Trigonal SbGa2Al3As6 from first principles

This crystal was modelled from InGa2Al3P6 (P3m1; itself made from GaP by substitution) by replacing P by As, then replacing In by Sb.

Method
We optimised the atoms and lattice with plane-wave r2SCAN in our DFT code, keeping the symmetry. For comparison we relaxed it with the hybrid HSE06 (VASP), PBEsol (VASP) and PBEsol+SOC (our DFT code).

Computing times, on virtual CPUs of a shared Intel Xeon server
Method | k-points | One run
r2SCAN (our DFT code) | 7×7×1 | 88 s on 1 CPU
PBEsol (VASP) | 7×7×1 | not given
PBEsol+SOC (our DFT code) | 7×7×1 | 75 s on 2 CPUs
r2SCAN+SOC (our DFT code) | 7×7×1 | 2.1 min on 2 CPUs
HSE06 (VASP) | 4×4×1 | not given
HISS (our DFT code) | 4×4×1 | 2.9 min on 1 CPU
One run is the wall time to compute the 12-atom cell from scratch, at fixed geometry with those k-points, plus any analysis of its bands, orbitals and charges, which differs between methods. Semilocal runs correct the energies, forces and stresses of HSE06 (VASP) and HISS (our DFT code) for a coarse k-mesh, and a single run's time leaves them out.

A machine-learned potential finds that this structure, once disturbed, distorts and gains at least 38 meV per atom. The HSE06 k-mesh is coarse, which can put its gap about 0.1 eV off.

Properties
Property | r2SCAN | HSE06 | PBEsol | PBEsol+SOC
Band gap (eV) | 0.03 | 0.25 | 0.00 | 0.00
Formation energy (eV/atom) | −0.357 | −0.361 | −0.213 | −0.214
Volume per atom (Å³) | 24.50 | 24.48 | 24.35 | 24.29
Highest TO phonon at Γ (cm⁻¹) | 360 | n/a | 355 | n/a

Stability
At 0 K, r2SCAN finds it unstable, with imaginary vibration at the zone centre (down to 32i cm⁻¹).

Structure
The crystal is trigonal (P3m1). Its primitive cell in POSCAR format:
SbGa2Al3As6
1.0
2.011 3.4832 0
-4.0221 0 0
0 0 20.9896
Al As Ga Sb
3 6 2 1
Direct
0.6667 0.3333 0.0198
0 0 0.4908
0.6667 0.3333 0.6468
0 0 0.2958
0.6667 0.3333 0.1389
0 0 0.61
0.6667 0.3333 0.4533
0 0 0.9821
0.6667 0.3333 0.766
0 0 0.1771
0.6667 0.3333 0.334
0 0 0.8334

Al has 4 As at 2.45 to 2.50 Å; Ga has 4 As at 2.46 to 2.50 Å; Sb has 4 As at 2.72 to 3.12 Å.